Relaxed structures: GaAl3N3P

Hydrostatic pressure was applied to GaAl3N3P. The atoms and the lattice relaxed at each pressure.

GaAl3N3P (Amm2), relaxed in BEEF-vdW (VASP):
{"group": "Amm2", "cell": {"a": 3.321, "b": 6.758, "c": 9.326}, "sites": [["Al", "2a", 0, 0, 0.9988], ["Al", "4e", 0.5, 0.225, 0.7374], ["Ga", "2a", 0, 0, 0.5249], ["N", "2b", 0.5, 0, 0.8716], ["N", "4d", 0, 0.2425, 0.1296], ["P", "2b", 0.5, 0, 0.3708]]}

GaAl3N3P (Amm2), relaxed in LAK (VASP):
{"group": "Amm2", "cell": {"a": 3.311, "b": 6.733, "c": 9.303}, "sites": [["Al", "2a", 0, 0, 0.9983], ["Al", "4e", 0.5, 0.2262, 0.7375], ["Ga", "2a", 0, 0, 0.5256], ["N", "2b", 0.5, 0, 0.8707], ["N", "4d", 0, 0.2429, 0.1294], ["P", "2b", 0.5, 0, 0.3715]]}

GaAl3N3P (Amm2), at 5 GPa, relaxed in r2SCAN (VASP):
{"group": "Amm2", "cell": {"a": 3.264, "b": 6.638, "c": 9.127}, "sites": [["Al", "2a", 0, 0, 0.9985], ["Al", "4e", 0.5, 0.2251, 0.7369], ["Ga", "2a", 0, 0, 0.5264], ["N", "2b", 0.5, 0, 0.8712], ["N", "4d", 0, 0.2415, 0.1292], ["P", "2b", 0.5, 0, 0.3718]]}

GaAl3N3P (Amm2), at 5 GPa, relaxed in PBEsol (Quantum ESPRESSO):
{"group": "Amm2", "cell": {"a": 3.261, "b": 6.65, "c": 9.121}, "sites": [["Al", "2a", 0, 0, 0.9991], ["Al", "4e", 0.5, 0.2238, 0.7367], ["Ga", "2a", 0, 0, 0.5269], ["N", "2b", 0.5, 0, 0.8721], ["N", "4d", 0, 0.2416, 0.1289], ["P", "2b", 0.5, 0, 0.3707]]}

GaAl3N3P (Amm2), at 5 GPa, relaxed in BEEF-vdW (VASP):
{"group": "Amm2", "cell": {"a": 3.288, "b": 6.692, "c": 9.204}, "sites": [["Al", "2a", 0, 0, 0.9987], ["Al", "4e", 0.5, 0.2248, 0.737], ["Ga", "2a", 0, 0, 0.5259], ["N", "2b", 0.5, 0, 0.8716], ["N", "4d", 0, 0.241, 0.1294], ["P", "2b", 0.5, 0, 0.3708]]}

GaAl3N3P (Amm2), at 5 GPa, relaxed in LAK (VASP):
{"group": "Amm2", "cell": {"a": 3.278, "b": 6.671, "c": 9.199}, "sites": [["Al", "2a", 0, 0, 0.9987], ["Al", "4e", 0.5, 0.2255, 0.7373], ["Ga", "2a", 0, 0, 0.5257], ["N", "2b", 0.5, 0, 0.8712], ["N", "4d", 0, 0.2421, 0.1293], ["P", "2b", 0.5, 0, 0.371]]}

GaAl3N3P (Amm2), at 5 GPa, relaxed in HSE06 (VASP):
{"group": "Amm2", "cell": {"a": 3.267, "b": 6.626, "c": 9.108}, "sites": [["Al", "2a", 0, 0, 0.9988], ["Al", "4e", 0.5, 0.225, 0.7371], ["Ga", "2a", 0, 0, 0.5255], ["N", "2b", 0.5, 0, 0.8717], ["N", "4d", 0, 0.2429, 0.1292], ["P", "2b", 0.5, 0, 0.3714]]}

GaAl3N3P (Amm2), at 5 GPa, relaxed in ωB97X (VASP):
{"group": "Amm2", "cell": {"a": 3.266, "b": 6.634, "c": 9.178}, "sites": [["Al", "2a", 0, 0, 0.9986], ["Al", "4e", 0.5, 0.2261, 0.7377], ["Ga", "2a", 0, 0, 0.525], ["N", "2b", 0.5, 0, 0.8712], ["N", "4d", 0, 0.2438, 0.129], ["P", "2b", 0.5, 0, 0.3718]]}

GaAl3N3P (Amm2), at 10 GPa, relaxed in r2SCAN (VASP):
{"group": "Amm2", "cell": {"a": 3.237, "b": 6.586, "c": 9.029}, "sites": [["Al", "2a", 0, 0, 0.9984], ["Al", "4e", 0.5, 0.2249, 0.7366], ["Ga", "2a", 0, 0, 0.5271], ["N", "2b", 0.5, 0, 0.8713], ["N", "4d", 0, 0.2404, 0.1291], ["P", "2b", 0.5, 0, 0.3718]]}

GaAl3N3P (Amm2), at 10 GPa, relaxed in PBEsol (Quantum ESPRESSO):
{"group": "Amm2", "cell": {"a": 3.233, "b": 6.599, "c": 9.013}, "sites": [["Al", "2a", 0, 0, 0.9991], ["Al", "4e", 0.5, 0.2234, 0.7364], ["Ga", "2a", 0, 0, 0.5277], ["N", "2b", 0.5, 0, 0.8723], ["N", "4d", 0, 0.2405, 0.1288], ["P", "2b", 0.5, 0, 0.3704]]}

GaAl3N3P (Amm2), at 10 GPa, relaxed in BEEF-vdW (VASP):
{"group": "Amm2", "cell": {"a": 3.259, "b": 6.634, "c": 9.095}, "sites": [["Al", "2a", 0, 0, 0.9986], ["Al", "4e", 0.5, 0.2247, 0.7367], ["Ga", "2a", 0, 0, 0.5269], ["N", "2b", 0.5, 0, 0.8717], ["N", "4d", 0, 0.2397, 0.1293], ["P", "2b", 0.5, 0, 0.3708]]}

GaAl3N3P (Amm2), at 10 GPa, relaxed in LAK (VASP):
{"group": "Amm2", "cell": {"a": 3.252, "b": 6.615, "c": 9.096}, "sites": [["Al", "2a", 0, 0, 0.9997], ["Al", "4e", 0.5, 0.2242, 0.7372], ["Ga", "2a", 0, 0, 0.5248], ["N", "2b", 0.5, 0, 0.8725], ["N", "4d", 0, 0.242, 0.1294], ["P", "2b", 0.5, 0, 0.3697]]}

GaAl3N3P (Amm2), at 10 GPa, relaxed in HSE06 (VASP):
{"group": "Amm2", "cell": {"a": 3.245, "b": 6.575, "c": 9.006}, "sites": [["Al", "2a", 0, 0, 0.9988], ["Al", "4e", 0.5, 0.2248, 0.7368], ["Ga", "2a", 0, 0, 0.5259], ["N", "2b", 0.5, 0, 0.8718], ["N", "4d", 0, 0.242, 0.1293], ["P", "2b", 0.5, 0, 0.3714]]}

GaAl3N3P (Amm2), at 10 GPa, relaxed in ωB97X (VASP):
{"group": "Amm2", "cell": {"a": 3.241, "b": 6.577, "c": 9.071}, "sites": [["Al", "2a", 0, 0, 0.9985], ["Al", "4e", 0.5, 0.226, 0.7374], ["Ga", "2a", 0, 0, 0.5254], ["N", "2b", 0.5, 0, 0.8712], ["N", "4d", 0, 0.2427, 0.129], ["P", "2b", 0.5, 0, 0.3718]]}

GaAl3N3P (Amm2), at 15 GPa, relaxed in r2SCAN (VASP):
{"group": "Amm2", "cell": {"a": 3.214, "b": 6.54, "c": 8.936}, "sites": [["Al", "2a", 0, 0, 0.9982], ["Al", "4e", 0.5, 0.2248, 0.7363], ["Ga", "2a", 0, 0, 0.528], ["N", "2b", 0.5, 0, 0.8713], ["N", "4d", 0, 0.2392, 0.1291], ["P", "2b", 0.5, 0, 0.3718]]}

GaAl3N3P (Amm2), at 15 GPa, relaxed in PBEsol (Quantum ESPRESSO):
{"group": "Amm2", "cell": {"a": 3.21, "b": 6.555, "c": 8.912}, "sites": [["Al", "2a", 0, 0, 0.9992], ["Al", "4e", 0.5, 0.2231, 0.7362], ["Ga", "2a", 0, 0, 0.5283], ["N", "2b", 0.5, 0, 0.8725], ["N", "4d", 0, 0.2396, 0.1288], ["P", "2b", 0.5, 0, 0.3701]]}

GaAl3N3P (Amm2), at 15 GPa, relaxed in BEEF-vdW (VASP):
{"group": "Amm2", "cell": {"a": 3.232, "b": 6.585, "c": 8.996}, "sites": [["Al", "2a", 0, 0, 0.9986], ["Al", "4e", 0.5, 0.2243, 0.7365], ["Ga", "2a", 0, 0, 0.5275], ["N", "2b", 0.5, 0, 0.8718], ["N", "4d", 0, 0.2388, 0.1293], ["P", "2b", 0.5, 0, 0.3706]]}

GaAl3N3P (Amm2), at 15 GPa, relaxed in LAK (VASP):
{"group": "Amm2", "cell": {"a": 3.225, "b": 6.566, "c": 9.005}, "sites": [["Al", "2a", 0, 0, 0.9983], ["Al", "4e", 0.5, 0.2254, 0.7367], ["Ga", "2a", 0, 0, 0.5278], ["N", "2b", 0.5, 0, 0.871], ["N", "4d", 0, 0.2393, 0.1291], ["P", "2b", 0.5, 0, 0.3713]]}

GaAl3N3P (Amm2), at 15 GPa, relaxed in HSE06 (VASP):
{"group": "Amm2", "cell": {"a": 3.225, "b": 6.531, "c": 8.912}, "sites": [["Al", "2a", 0, 0, 0.9988], ["Al", "4e", 0.5, 0.2247, 0.7365], ["Ga", "2a", 0, 0, 0.5264], ["N", "2b", 0.5, 0, 0.8719], ["N", "4d", 0, 0.2411, 0.1293], ["P", "2b", 0.5, 0, 0.3713]]}

GaAl3N3P (Amm2), at 15 GPa, relaxed in ωB97X (VASP):
{"group": "Amm2", "cell": {"a": 3.221, "b": 6.531, "c": 8.983}, "sites": [["Al", "2a", 0, 0, 0.9985], ["Al", "4e", 0.5, 0.2259, 0.7372], ["Ga", "2a", 0, 0, 0.5258], ["N", "2b", 0.5, 0, 0.8713], ["N", "4d", 0, 0.2419, 0.129], ["P", "2b", 0.5, 0, 0.3718]]}
